Relaxed structures: Cr3GaC2

In Cr3GaC2, every Cr atom was replaced by Fe, Mo or W. Each began in the structure of Cr3GaC2, and the atoms and the lattice relaxed within its symmetry.

Cr3GaC2 (P63/mmc), spin-polarized, relaxed in r2SCAN (our DFT code):
{"group": "P6_3/mmc", "cell": {"a": 2.972, "c": 16.898}, "sites": [["C", "4f", "1/3", "2/3", 0.5711], ["Cr", "2a", 0, 0, 0], ["Cr", "4f", "1/3", "2/3", 0.1257], ["Ga", "2b", 0, 0, 0.25]]}

Cr3GaC2 (P63/mmc), spin-polarized, relaxed in GAM (VASP):
{"group": "P6_3/mmc", "cell": {"a": 2.928, "c": 17.127}, "sites": [["C", "4f", "1/3", "2/3", 0.5694], ["Cr", "2a", 0, 0, 0], ["Cr", "4f", "1/3", "2/3", 0.1251], ["Ga", "2b", 0, 0, 0.25]]}

Cr3GaC2 (P63/mmc), spin-polarized, relaxed in HSE06 (our DFT code) (doubtful):
{"group": "P6_3/mmc", "cell": {"a": 2.984, "c": 17.622}, "sites": [["C", "4f", "1/3", "2/3", 0.5714], ["Cr", "2a", 0, 0, 0], ["Cr", "4f", "1/3", "2/3", 0.129], ["Ga", "2b", 0, 0, 0.25]]}

Cr3GaC2 (P63/mmc), spin-polarized, relaxed in HISS (our DFT code) (doubtful):
{"group": "P6_3/mmc", "cell": {"a": 2.989, "c": 17.708}, "sites": [["C", "4f", "1/3", "2/3", 0.5716], ["Cr", "2a", 0, 0, 0], ["Cr", "4f", "1/3", "2/3", 0.1292], ["Ga", "2b", 0, 0, 0.25]]}

Fe3GaC2 (P63/mmc), spin-polarized, relaxed in PBEsol (our DFT code):
{"group": "P6_3/mmc", "cell": {"a": 2.911, "c": 15.706}, "sites": [["C", "4f", "1/3", "2/3", 0.576], ["Fe", "2a", 0, 0, 0], ["Fe", "4f", "1/3", "2/3", 0.1234], ["Ga", "2b", 0, 0, 0.25]]}

Fe3GaC2 (P63/mmc), spin-polarized, relaxed in GAM (VASP):
{"group": "P6_3/mmc", "cell": {"a": 2.898, "c": 16.393}, "sites": [["C", "4f", "1/3", "2/3", 0.5758], ["Fe", "2a", 0, 0, 0], ["Fe", "4f", "1/3", "2/3", 0.1225], ["Ga", "2b", 0, 0, 0.25]]}

Fe3GaC2 (P63/mmc), spin-polarized, relaxed in HSE06 (our DFT code) (doubtful):
{"group": "P6_3/mmc", "cell": {"a": 2.846, "c": 17.268}, "sites": [["C", "4f", "1/3", "2/3", 0.5707], ["Fe", "2a", 0, 0, 0], ["Fe", "4f", "1/3", "2/3", 0.1299], ["Ga", "2b", 0, 0, 0.25]]}

Fe3GaC2 (P63/mmc), spin-polarized, relaxed in HISS (our DFT code) (doubtful):
{"group": "P6_3/mmc", "cell": {"a": 2.838, "c": 17.242}, "sites": [["C", "4f", "1/3", "2/3", 0.5704], ["Fe", "2a", 0, 0, 0], ["Fe", "4f", "1/3", "2/3", 0.1308], ["Ga", "2b", 0, 0, 0.25]]}

Mo3GaC2 (P63/mmc), relaxed in PBEsol (our DFT code):
{"group": "P6_3/mmc", "cell": {"a": 3.047, "c": 18.131}, "sites": [["C", "4f", "1/3", "2/3", 0.5709], ["Ga", "2b", 0, 0, 0.25], ["Mo", "2a", 0, 0, 0], ["Mo", "4f", "1/3", "2/3", 0.132]]}

Mo3GaC2 (P63/mmc), relaxed in GAM (VASP):
{"group": "P6_3/mmc", "cell": {"a": 3.026, "c": 18.481}, "sites": [["C", "4f", "1/3", "2/3", 0.57], ["Ga", "2b", 0, 0, 0.25], ["Mo", "2a", 0, 0, 0], ["Mo", "4f", "1/3", "2/3", 0.1299]]}

Mo3GaC2 (P63/mmc), relaxed in HSE06 (our DFT code):
{"group": "P6_3/mmc", "cell": {"a": 3.048, "c": 18.174}, "sites": [["C", "4f", "1/3", "2/3", 0.5707], ["Ga", "2b", 0, 0, 0.25], ["Mo", "2a", 0, 0, 0], ["Mo", "4f", "1/3", "2/3", 0.1309]]}

Mo3GaC2 (P63/mmc), relaxed in HISS (our DFT code):
{"group": "P6_3/mmc", "cell": {"a": 3.033, "c": 18.126}, "sites": [["C", "4f", "1/3", "2/3", 0.5706], ["Ga", "2b", 0, 0, 0.25], ["Mo", "2a", 0, 0, 0], ["Mo", "4f", "1/3", "2/3", 0.1307]]}

W3GaC2 (P63/mmc), relaxed in PBEsol (our DFT code):
{"group": "P6_3/mmc", "cell": {"a": 3.054, "c": 18.163}, "sites": [["C", "4f", "1/3", "2/3", 0.5705], ["Ga", "2b", 0, 0, 0.25], ["W", "2a", 0, 0, 0], ["W", "4f", "1/3", "2/3", 0.1326]]}

W3GaC2 (P63/mmc), relaxed in GAM (VASP):
{"group": "P6_3/mmc", "cell": {"a": 3.02, "c": 18.516}, "sites": [["C", "4f", "1/3", "2/3", 0.5691], ["Ga", "2b", 0, 0, 0.25], ["W", "2a", 0, 0, 0], ["W", "4f", "1/3", "2/3", 0.1304]]}

W3GaC2 (P63/mmc), relaxed in HSE06 (our DFT code):
{"group": "P6_3/mmc", "cell": {"a": 3.054, "c": 18.258}, "sites": [["C", "4f", "1/3", "2/3", 0.57], ["Ga", "2b", 0, 0, 0.25], ["W", "2a", 0, 0, 0], ["W", "4f", "1/3", "2/3", 0.1315]]}

W3GaC2 (P63/mmc), relaxed in HISS (our DFT code):
{"group": "P6_3/mmc", "cell": {"a": 3.038, "c": 18.22}, "sites": [["C", "4f", "1/3", "2/3", 0.5698], ["Ga", "2b", 0, 0, 0.25], ["W", "2a", 0, 0, 0], ["W", "4f", "1/3", "2/3", 0.1315]]}

Mo3GaC2 (P63/mmc), held on the lattice of Cr3GaC2, relaxed in r2SCAN (our DFT code):
{"group": "P6_3/mmc", "cell": {"a": 2.972, "c": 16.898}, "sites": [["C", "4f", "1/3", "2/3", 0.5729], ["Ga", "2b", 0, 0, 0.25], ["Mo", "2a", 0, 0, 0], ["Mo", "4f", "1/3", "2/3", 0.1374]]}

Mo3GaC2 (P63/mmc), held on the lattice of Cr3GaC2, relaxed in PBEsol (our DFT code):
{"group": "P6_3/mmc", "cell": {"a": 2.861, "c": 16.984}, "sites": [["C", "4f", "1/3", "2/3", 0.5728], ["Ga", "2b", 0, 0, 0.25], ["Mo", "2a", 0, 0, 0], ["Mo", "4f", "1/3", "2/3", 0.1385]]}

Mo3GaC2 (P63/mmc), held on the lattice of Cr3GaC2, relaxed in GAM (VASP):
{"group": "P6_3/mmc", "cell": {"a": 2.929, "c": 17.119}, "sites": [["C", "4f", "1/3", "2/3", 0.5715], ["Ga", "2b", 0, 0, 0.25], ["Mo", "2a", 0, 0, 0], ["Mo", "4f", "1/3", "2/3", 0.1347]]}

Mo3GaC2 (P63/mmc), held on the lattice of Cr3GaC2, relaxed in HSE06 (our DFT code):
{"group": "P6_3/mmc", "cell": {"a": 2.968, "c": 17.038}, "sites": [["C", "4f", "1/3", "2/3", 0.5723], ["Ga", "2b", 0, 0, 0.25], ["Mo", "2a", 0, 0, 0], ["Mo", "4f", "1/3", "2/3", 0.1358]]}

Mo3GaC2 (P63/mmc), held on the lattice of Cr3GaC2, relaxed in HISS (our DFT code):
{"group": "P6_3/mmc", "cell": {"a": 2.989, "c": 17.708}, "sites": [["C", "4f", "1/3", "2/3", 0.5712], ["Ga", "2b", 0, 0, 0.25], ["Mo", "2a", 0, 0, 0], ["Mo", "4f", "1/3", "2/3", 0.1329]]}
